Relaxed structures: ZnSnO3

In ZnSnO3, one Zn atom in 8 was replaced by Mg, Ru or Pd. All runs used one cell of 40 atoms, in which the atoms and the lattice relaxed.

Mg substituting for Zn in ZnSnO3 (R3c), 1 in 8, relaxed in r2SCAN (our DFT code):
{"group": "R3", "cell": {"a": 10.532, "c": 14.025}, "sites": [["Mg", "3a", 0, 0, 0.9908], ["O", "9b", 0.0169, 0.8386, 0.7129], ["O", "9b", 0.0173, 0.6783, 0.213], ["O", "9b", 0.0182, 0.1792, 0.214], ["O", "9b", 0.0185, 0.3389, 0.714], ["O", "9b", 0.1522, 0.0055, 0.8813], ["O", "9b", 0.155, 0.1486, 0.3799], ["O", "9b", 0.1601, 0.4818, 0.213], ["O", "9b", 0.1621, 0.6786, 0.713], ["Sn", "3a", 0, 0, 0.2829], ["Sn", "3a", 0, 0, 0.7806], ["Sn", "9b", 0.0001, 0.5006, 0.283], ["Sn", "9b", 0.0011, 0.5012, 0.7824], ["Zn", "3a", 0, 0, 0.5003], ["Zn", "9b", 0.0001, 0.4994, 0.5002], ["Zn", "9b", 0.0011, 0.4999, 0.9999]]}

Mg substituting for Zn in ZnSnO3 (R3c), 1 in 8, relaxed in PBEsol (our DFT code):
{"group": "R3", "cell": {"a": 10.551, "c": 14.015}, "sites": [["Mg", "3a", 0, 0, 0.9908], ["O", "9b", 0.0166, 0.8372, 0.7134], ["O", "9b", 0.017, 0.6795, 0.2136], ["O", "9b", 0.0178, 0.1803, 0.2144], ["O", "9b", 0.0181, 0.3375, 0.7144], ["O", "9b", 0.1513, 0.0041, 0.8817], ["O", "9b", 0.1537, 0.1489, 0.3804], ["O", "9b", 0.1617, 0.4821, 0.2135], ["O", "9b", 0.1633, 0.68, 0.7137], ["Sn", "3a", 0, 0, 0.2821], ["Sn", "3a", 0, 0, 0.7799], ["Sn", "9b", 0.0002, 0.5006, 0.2822], ["Sn", "9b", 0.0009, 0.5012, 0.7817], ["Zn", "3a", 0, 0, 0.4994], ["Zn", "9b", 0.0002, 0.4995, 0.4993], ["Zn", "9b", 0.001, 0.4998, 0.9991]]}

Mg substituting for Zn in ZnSnO3 (R3c), 1 in 8, relaxed in SG4 (VASP):
{"group": "R3", "cell": {"a": 10.566, "c": 14.024}, "sites": [["Mg", "3a", 0, 0, 0.9906], ["O", "9b", 0.0171, 0.8374, 0.7136], ["O", "9b", 0.0174, 0.6796, 0.2137], ["O", "9b", 0.0181, 0.1803, 0.2145], ["O", "9b", 0.0185, 0.3378, 0.7146], ["O", "9b", 0.1511, 0.0044, 0.882], ["O", "9b", 0.1538, 0.1486, 0.3806], ["O", "9b", 0.1613, 0.4816, 0.2137], ["O", "9b", 0.1636, 0.6798, 0.7137], ["Sn", "3a", 0, 0, 0.2823], ["Sn", "3a", 0, 0, 0.78], ["Sn", "9b", 0.0001, 0.5005, 0.2823], ["Sn", "9b", 0.0011, 0.5014, 0.7817], ["Zn", "3a", 0, 0, 0.4989], ["Zn", "9b", 0.0003, 0.4995, 0.4988], ["Zn", "9b", 0.0009, 0.4998, 0.9984]]}

Mg substituting for Zn in ZnSnO3 (R3c), 1 in 8, relaxed in r2SCAN+D3(BJ)-ATM (our DFT code):
{"group": "R3", "cell": {"a": 10.514, "c": 13.99}, "sites": [["Mg", "3a", 0, 0, 0.9907], ["O", "9b", 0.0169, 0.8384, 0.713], ["O", "9b", 0.0173, 0.6784, 0.213], ["O", "9b", 0.0181, 0.1793, 0.2141], ["O", "9b", 0.0184, 0.3387, 0.714], ["O", "9b", 0.1521, 0.0054, 0.8813], ["O", "9b", 0.1549, 0.1486, 0.38], ["O", "9b", 0.1602, 0.4818, 0.2131], ["O", "9b", 0.1624, 0.6787, 0.7131], ["Sn", "3a", 0, 0, 0.2828], ["Sn", "3a", 0, 0, 0.7805], ["Sn", "9b", 0.0001, 0.5006, 0.2829], ["Sn", "9b", 0.0011, 0.5012, 0.7824], ["Zn", "3a", 0, 0, 0.5001], ["Zn", "9b", 0.0001, 0.4994, 0.5001], ["Zn", "9b", 0.0011, 0.4999, 0.9997]]}

Ru substituting for Zn in ZnSnO3 (R3c), 1 in 8, spin-polarized, relaxed in r2SCAN (our DFT code):
{"group": "R3", "cell": {"a": 10.574, "c": 14.003}, "sites": [["O", "9b", 0.0154, 0.8379, 0.7144], ["O", "9b", 0.0176, 0.337, 0.7148], ["O", "9b", 0.0186, 0.6785, 0.2134], ["O", "9b", 0.0192, 0.1801, 0.2144], ["O", "9b", 0.155, 0.1476, 0.3795], ["O", "9b", 0.1569, 0.0048, 0.881], ["O", "9b", 0.1612, 0.68, 0.7139], ["O", "9b", 0.1617, 0.4826, 0.2132], ["Ru", "3a", 0, 0, 0.9785], ["Sn", "3a", 0, 0, 0.2818], ["Sn", "3a", 0, 0, 0.7806], ["Sn", "9b", 0.0007, 0.4998, 0.7822], ["Sn", "9b", 0.0035, 0.5018, 0.2839], ["Zn", "3a", 0, 0, 0.4988], ["Zn", "9b", 0.0025, 0.5012, 0.0002], ["Zn", "9b", 0.1672, 0.83, 0.8341]]}

Ru substituting for Zn in ZnSnO3 (R3c), 1 in 8, spin-polarized, relaxed in PBEsol (our DFT code):
{"group": "R3", "cell": {"a": 10.604, "c": 14.015}, "sites": [["O", "9b", 0.0146, 0.8341, 0.7153], ["O", "9b", 0.0176, 0.6807, 0.2131], ["O", "9b", 0.0178, 0.1813, 0.2151], ["O", "9b", 0.0185, 0.3342, 0.7167], ["O", "9b", 0.1516, 0.0036, 0.8836], ["O", "9b", 0.1539, 0.148, 0.38], ["O", "9b", 0.1636, 0.4829, 0.214], ["O", "9b", 0.1666, 0.679, 0.7122], ["Ru", "3a", 0, 0, 0.979], ["Sn", "3a", 0, 0, 0.281], ["Sn", "3a", 0, 0, 0.7765], ["Sn", "9b", 0.0012, 0.4995, 0.7812], ["Sn", "9b", 0.0043, 0.5031, 0.2826], ["Zn", "3a", 0, 0, 0.4969], ["Zn", "9b", 0.0037, 0.5007, 0.9988], ["Zn", "9b", 0.1671, 0.832, 0.8343]]}

Ru substituting for Zn in ZnSnO3 (R3c), 1 in 8, spin-polarized, relaxed in r2SCAN+D3(BJ)-ATM (our DFT code):
{"group": "R3", "cell": {"a": 10.556, "c": 13.967}, "sites": [["O", "9b", 0.0154, 0.8378, 0.7145], ["O", "9b", 0.0175, 0.3369, 0.7149], ["O", "9b", 0.0186, 0.6785, 0.2134], ["O", "9b", 0.0192, 0.1801, 0.2145], ["O", "9b", 0.1549, 0.1477, 0.3795], ["O", "9b", 0.1572, 0.0048, 0.881], ["O", "9b", 0.1613, 0.6801, 0.7139], ["O", "9b", 0.1619, 0.4826, 0.2133], ["Ru", "3a", 0, 0, 0.9784], ["Sn", "3a", 0, 0, 0.2817], ["Sn", "3a", 0, 0, 0.7806], ["Sn", "9b", 0.0007, 0.4998, 0.7821], ["Sn", "9b", 0.0036, 0.5019, 0.2838], ["Zn", "3a", 0, 0, 0.4986], ["Zn", "9b", 0.0025, 0.5012, 0.0001], ["Zn", "9b", 0.1672, 0.83, 0.834]]}

Pd substituting for Zn in ZnSnO3 (R3c), 1 in 8, spin-polarized, relaxed in r2SCAN (our DFT code):
{"group": "R3", "cell": {"a": 10.581, "c": 14.063}, "sites": [["O", "9b", 0.0158, 0.8401, 0.7124], ["O", "9b", 0.0167, 0.3397, 0.7121], ["O", "9b", 0.0192, 0.6777, 0.2145], ["O", "9b", 0.0193, 0.1794, 0.2132], ["O", "9b", 0.1535, 0.6832, 0.718], ["O", "9b", 0.1541, 0.1475, 0.3795], ["O", "9b", 0.1587, 0.0062, 0.8775], ["O", "9b", 0.1614, 0.4831, 0.2124], ["Pd", "3a", 0, 0, 0.9895], ["Sn", "3a", 0, 0, 0.2819], ["Sn", "3a", 0, 0, 0.7809], ["Sn", "9b", 0.0031, 0.5008, 0.2836], ["Sn", "9b", 0.1671, 0.3349, 0.1167], ["Zn", "3a", 0, 0, 0.4989], ["Zn", "9b", 0.0017, 0.5018, 0.001], ["Zn", "9b", 0.1661, 0.8292, 0.8337]]}

Pd substituting for Zn in ZnSnO3 (R3c), 1 in 8, spin-polarized, relaxed in PBEsol (our DFT code):
{"group": "R3", "cell": {"a": 10.597, "c": 14.055}, "sites": [["O", "9b", 0.0155, 0.8379, 0.7133], ["O", "9b", 0.0166, 0.3377, 0.7131], ["O", "9b", 0.0187, 0.6791, 0.2149], ["O", "9b", 0.0189, 0.1808, 0.2141], ["O", "9b", 0.1531, 0.1478, 0.38], ["O", "9b", 0.1568, 0.6837, 0.7179], ["O", "9b", 0.1573, 0.0046, 0.8782], ["O", "9b", 0.163, 0.4834, 0.2132], ["Pd", "3a", 0, 0, 0.9875], ["Sn", "3a", 0, 0, 0.2811], ["Sn", "3a", 0, 0, 0.7798], ["Sn", "9b", 0.003, 0.5009, 0.2828], ["Sn", "9b", 0.1667, 0.3346, 0.1158], ["Zn", "3a", 0, 0, 0.4979], ["Zn", "9b", 0.0019, 0.5017, 0.9998], ["Zn", "9b", 0.1663, 0.8293, 0.8328]]}

Pd substituting for Zn in ZnSnO3 (R3c), 1 in 8, spin-polarized, relaxed in r2SCAN+D3(BJ)-ATM (our DFT code):
{"group": "R3", "cell": {"a": 10.563, "c": 14.028}, "sites": [["O", "9b", 0.0158, 0.84, 0.7125], ["O", "9b", 0.0167, 0.3396, 0.7121], ["O", "9b", 0.0192, 0.6778, 0.2146], ["O", "9b", 0.0192, 0.1795, 0.2133], ["O", "9b", 0.1536, 0.6833, 0.718], ["O", "9b", 0.154, 0.1475, 0.3795], ["O", "9b", 0.1588, 0.0062, 0.8775], ["O", "9b", 0.1615, 0.4832, 0.2126], ["Pd", "3a", 0, 0, 0.9896], ["Sn", "3a", 0, 0, 0.2818], ["Sn", "3a", 0, 0, 0.7809], ["Sn", "9b", 0.0031, 0.5008, 0.2835], ["Sn", "9b", 0.1671, 0.3349, 0.1166], ["Zn", "3a", 0, 0, 0.4987], ["Zn", "9b", 0.0016, 0.5017, 0.0008], ["Zn", "9b", 0.1661, 0.8293, 0.8336]]}
